Computed properties of TaNbBiP (Pc)

TaNbBiP was modelled from TaNbAsP (Pc; itself made from NbP by substitution) by replacing As by Bi.

How was it computed?
We optimised the atoms and lattice with plane-wave PBEsol in VASP, keeping the symmetry. For comparison we relaxed it with the machine-learned potential PET-OMAD-S.

Computing times, on virtual CPUs of a shared server
Method | k-points | Work | Runs | Total CPU time
PBEsol (VASP) | 6×5×5 or 9×8×7 | 5 cells of 8 atoms, relaxed | 44 | 3 h
r2SCAN (VASP) | 6×5×5 or 9×8×7 | 5 cells of 8 atoms, fixed geometry | 19 | 2.4 h
PET-OMAD-S | n/a | 5 cells of 8 atoms, relaxed, some with phonons and elastic constants | 216 | 2.2 min
This crystal was computed as one of a series. A total includes any relaxation, mostly from another method's geometry, and further runs for band edges, spin states, other properties or references, whose cells and meshes can differ.

A machine-learned potential finds that this structure, once disturbed, distorts and gains at least 62 meV per atom. The formation energy's elemental references include orthorhombic P. The density of states is a broadened average over interpolated bands, and can be 20% or more from the value at the Fermi level itself.

What does the calculation predict?
Property | Method and value
Formation energy (eV/atom) | PBEsol gives −0.136, PET-OMAD-S gives −0.162
Volume per atom (Å³) | PBEsol gives 19.07, PET-OMAD-S gives 19.08
Bulk modulus (GPa) | PET-OMAD-S gives 144
Density of states at E_F (states/eV per atom) | PBEsol gives 0.25

It has no band gap in PBEsol, and the states at the Fermi level are mainly Ta d and Nb d.

What is known of its stability?
At 0 K, PET-OMAD-S finds no imaginary vibration in a supercell of 64 atoms.

Where are the atoms?
The crystal is monoclinic, Pc (No. 7), with a = 5.119 Å, b = 5.044 Å, c = 6.402 Å, β = 112.7°. Its sites are P 2a (0.930, 0.133, 0.343); Bi 2a (0.390, 0.614, 0.321); Nb 2a (0.549, 0.106, 0.510); Ta 2a (0.965, 0.661, 0.496).